Relaxed structures: Ge3Se4

Films of Ge3Se4 with (110) faces were cut to different thicknesses. Each has the bulk's composition, and bare surfaces. The in-plane lattice was held at the bulk's, and all atoms relaxed.

Ge3Se4 (C2/m), relaxed in PBEsol:
{"group": "C2/m", "cell": {"a": 14.422, "b": 3.712, "c": 6.515, "beta": 116.33}, "sites": [["Ge", "2a", 0, 0, 0], ["Ge", "4i", 0.2426, 0.5, 0.7229], ["Se", "4i", 0.1251, 0, 0.4572], ["Se", "4i", 0.1265, 0.5, 0.9626]]}

The (110) surface of Ge3Se4 (C2/m), 3.6 Å film, relaxed in PBEsol:
7
Lattice="6.5154 0 0 -3.1981 6.7244 0 0 0 15.6649" pbc="T T F"
Se 1.579 2.868 6.689
Se -1.642 5.877 6.659
Ge 0 1.024 7.832
Ge 3.287 4.346 7.812
Ge 0.03 4.427 7.853
Se 4.959 2.896 9.006
Se 1.738 5.905 8.976

The (110) surface of Ge3Se4 (C2/m), 3.6 Å film, relaxed in r2SCAN:
7
Lattice="6.5925 0.0114 0 -3.2242 6.7602 0 0 0 15.6649" pbc="T T F"
Se -1.66 5.859 6.638
Se 1.587 2.921 6.685
Ge 0.002 1.031 7.832
Ge 3.334 4.367 7.805
Ge 0.038 4.466 7.86
Se 5.032 2.974 9.027
Se 1.784 5.912 8.98

The (110) surface of Ge3Se4 (C2/m), 7.1 Å film, relaxed in PBEsol:
14
Lattice="6.5154 0 0 -3.1981 6.7244 0 0 0 19.2324" pbc="T T F"
Se -2.365 6.427 6.689
Se 2.263 3.172 6.854
Ge 0.073 4.664 6.938
Ge 1.056 1.532 8.229
Ge 3.179 4.902 8.572
Se 1.05 6.271 8.556
Se -0.98 3.06 8.675
Se 0.98 0.013 10.558
Se 2.267 3.526 10.677
Ge 0.138 4.895 10.66
Ge 5.459 1.541 11.003
Ge 3.244 5.133 12.294
Se 1.054 6.626 12.378
Se -0.833 3.37 12.544

The (110) surface of Ge3Se4 (C2/m), 7.1 Å film, relaxed in r2SCAN:
14
Lattice="6.5925 0.0114 0 -3.2242 6.7602 0 0 0 19.2324" pbc="T T F"
Se -2.57 6.467 6.548
Ge 0.045 4.477 6.874
Se 2.254 2.989 6.955
Ge 0.867 1.397 8.117
Se 0.878 6.166 8.362
Ge 3.092 4.955 8.509
Se -0.996 2.856 8.801
Se 1.002 0.236 10.431
Ge 0.281 4.909 10.723
Se 2.496 3.698 10.87
Ge 5.731 1.706 11.116
Se 4.344 0.115 12.277
Ge 3.329 5.386 12.359
Se -0.649 3.386 12.684

The (110) surface of Ge3Se4 (C2/m), 10.7 Å film, relaxed in PBEsol:
21
Lattice="6.5154 0 0 -3.1981 6.7244 0 0 0 22.7999" pbc="T T F"
Se -2.211 6.096 6.623
Se 2.376 2.826 6.943
Ge 0.04 4.38 6.98
Ge 0.959 1.277 8.077
Se 1.186 6.157 8.312
Ge 3.256 4.642 8.581
Se -0.873 2.837 8.867
Se 1.228 0.117 10.192
Ge 0.272 5.29 10.452
Se 2.148 3.591 10.944
Ge 0 2.049 11.4
Se 4.368 0.507 11.856
Ge 3.045 5.532 12.348
Se -1.227 3.98 12.608
Se 0.873 1.26 13.933
Ge 0.061 6.18 14.219
Se 2.132 4.665 14.488
Ge -0.959 2.82 14.723
Ge 3.277 6.442 15.82
Se 4.14 1.271 15.857
Se -0.987 4.726 16.177

The (110) surface of Ge3Se4 (C2/m), 10.7 Å film, relaxed in r2SCAN:
21
Lattice="6.5925 0.0114 0 -3.2242 6.7602 0 0 0 22.7999" pbc="T T F"
Se -2.516 6.298 6.48
Se 2.274 2.89 6.826
Ge -0.004 4.337 6.913
Ge 0.896 1.323 7.996
Se 1.032 6.17 8.289
Ge 3.182 4.803 8.418
Se -0.918 2.786 8.781
Se 1.215 0.178 10.088
Ge 0.269 5.395 10.514
Se 2.125 3.63 10.914
Ge 0.004 2.061 11.4
Se 4.475 0.504 11.886
Ge 3.106 5.499 12.286
Se -1.208 3.945 12.712
Se 0.926 1.336 14.019
Ge 0.193 6.091 14.382
Se 2.344 4.724 14.511
Ge -0.888 2.799 14.804
Ge 3.38 6.557 15.887
Se 4.325 1.244 15.974
Se -0.701 4.585 16.32

The (110) surface of Ge3Se4 (C2/m), 14.3 Å film, relaxed in PBEsol:
28
Lattice="6.5154 0 0 -3.1981 6.7244 0 0 0 26.3675" pbc="T T F"
Se -2.201 6.213 6.54
Se 2.415 2.89 6.861
Ge 0.109 4.475 6.852
Ge 0.973 1.374 8.028
Se 1.217 6.233 8.273
Ge 3.302 4.745 8.449
Se -0.807 2.975 8.745
Se 1.219 0.152 10.156
Ge 0.272 5.272 10.362
Se 2.251 3.649 10.879
Ge 0.327 2.155 11.513
Se 4.376 0.457 11.829
Ge 3.131 5.582 12.399
Se -1.047 4.062 12.715
Se 1.047 1.06 13.652
Ge 0.186 6.265 13.968
Se 2.14 4.664 14.538
Ge -0.327 2.967 14.854
Se 4.264 1.473 15.489
Ge 3.046 6.574 16.005
Se -1.219 4.97 16.212
Se 0.807 2.147 17.623
Ge 3.213 0.377 17.918
Se 2.101 5.614 18.095
Ge -0.973 3.748 18.339
Ge -0.109 0.647 19.516
Se 4.1 2.232 19.506
Se -0.997 5.633 19.828
